Computed properties of AgCuBi2O2Se2 (P-4m2)

The starting structure is a calculated one from the Open Quantum Materials Database.

Structure relaxed by HSE06 in the program VASP. Relaxed separately: r2SCAN (VASP) and the machine-learned potential MACE-MPA-0.

Computing times, on virtual CPUs of a shared Intel Xeon server
Method | k-points | One run
HSE06 (VASP) | 4×4×2 | 6.5 min on 8 CPUs
r2SCAN (VASP) | 6×6×3 | 4.5 min on 1 CPU
LAK (VASP) | 6×6×3 | 3.9 min on 2 CPUs
TASK (VASP) | 6×6×3 | 4 min on 1 CPU
sX-LDA (VASP) | 4×4×2 | 3.7 min on 12 CPUs
MACE-MPA-0 | n/a | under 1 s on 1 CPU
One run is the wall time to compute the 8-atom cell from scratch, at fixed geometry with those k-points, plus any analysis of its bands, orbitals and charges, which differs between methods. Semilocal runs correct the energies, forces and stresses of HSE06 (VASP) for a coarse k-mesh, and a single run's time leaves them out.

A machine-learned potential finds that this structure, once disturbed, distorts and gains at least 17 meV per atom. Spin-orbit coupling is left out of the properties listed below, though the crystal holds Bi. The HSE06 k-mesh is coarse, which can put its gap about 0.05 eV off.

data_AgCuBi2O2Se2
_symmetry_space_group_name_H-M 'P-4m2'
_symmetry_Int_Tables_number 115
_cell_length_a 3.952
_cell_length_b 3.952
_cell_length_c 9.303
_cell_angle_alpha 90
_cell_angle_beta 90
_cell_angle_gamma 90
loop_
_atom_site_label
_atom_site_fract_x
_atom_site_fract_y
_atom_site_fract_z
O1 0.5 0.5 0.5
O2 0 0 0.5
Cu1 0.5 0.5 0
Se1 0.5 0 0.191
Ag1 0 0 0
Bi1 0 0.5 0.3674

Bi has 4 O at 2.33 Å.

Property | HSE06 | r2SCAN | MACE-MPA-0
Band gap (eV) | 1.12 | 0.64 | n/a
Formation energy (eV/atom) | −0.667 | −0.707 | −0.707
Volume per atom (Å³) | 18.16 | 18.27 | 18.68
Harmonic-mean electron mass (m_e) | 0.199 | 0.193 | n/a
Harmonic-mean hole mass (m_e) | 0.46 | 0.52 | n/a
Highest TO phonon at Γ (cm⁻¹) | n/a | n/a | 381

In HSE06 the gap is indirect. WC in the program Quantum ESPRESSO disagrees on the band gap, giving 0.18 eV. All-electron WC in the program FLEUR disagrees on the band gap, giving 0.19 eV.

At 0 K, PBEsol in the program VASP finds a vibration that is very soft or unstable.